Crystal record: AuAg3In8 (Pm-3m)

The starting structure is a calculated one from the Alexandria database (agm005976680).

r2SCAN: meta-GGA DFT (our DFT code), gave the structure
PBEsol: plane-wave DFT (our DFT code), relaxed for itself
SevenNet-0: machine-learned potential, relaxed for itself
HISS: hybrid DFT (our DFT code), at the r2SCAN geometry

Computing times, on virtual CPUs of a shared AMD EPYC server
Method | k-points | One run
r2SCAN (our DFT code) | 5×5×5 | 37 s on 1 CPU
r2SCAN (VASP) | 5×5×5 | not given
PBEsol (our DFT code) | 5×5×5 | 22 s on 1 CPU
r2SCAN+SOC (our DFT code) | 5×5×5 | 44 s on 2 CPUs
HSE06 (our DFT code) | 5×5×5 | 39 s on 8 CPUs
HISS (our DFT code) | 5×5×5 | 39 s on 8 CPUs
SevenNet-0 | n/a | under 1 s on 1 CPU
One run is the wall time to compute the 12-atom cell from scratch, at fixed geometry with those k-points, plus any analysis of its bands, orbitals and charges, which differs between methods.

HISS tends to make a metal's bands too wide and its moments too large, so a GGA is often nearer to measurement. HISS is a doubly range-separated hybrid on PBE, with exact exchange only at middle range. The density of states is a broadened average over interpolated bands, and can be 20% or more from the value at the Fermi level itself.

Property | r2SCAN | PBEsol | SevenNet-0 | HISS
Formation energy (eV/atom) | −0.117 | −0.085 | −0.099 | n/a
Volume per atom (Å³) | 23.94 | 23.48 | 25.31 | n/a
Bulk modulus (GPa) | n/a | 59 | 43 | n/a
Density of states within 0.4 eV of E_F (states/eV per atom) | 0.34 | 0.35 | n/a | 0.30
Highest phonon at Γ (cm⁻¹) | n/a | 153 | 128 | n/a

It has no band gap in r2SCAN. It has none in HSE06 or HISS either.

At 0 K, PBEsol finds no imaginary vibration at the zone centre.

The crystal is cubic (Pm-3m). Its primitive cell in fractional coordinates:
a, b, c = 6.599, 6.599, 6.599 Å; α, β, γ = 90°, 90°, 90°
Ag 0 0.5 0.5
Ag 0.5 0 0.5
Ag 0.5 0.5 0
In 0.2496 0.2496 0.2496
In 0.7504 0.7504 0.7504
In 0.7504 0.2496 0.2496
In 0.2496 0.7504 0.7504
In 0.7504 0.7504 0.2496
In 0.2496 0.2496 0.7504
In 0.2496 0.7504 0.2496
In 0.7504 0.2496 0.7504
Au 0 0 0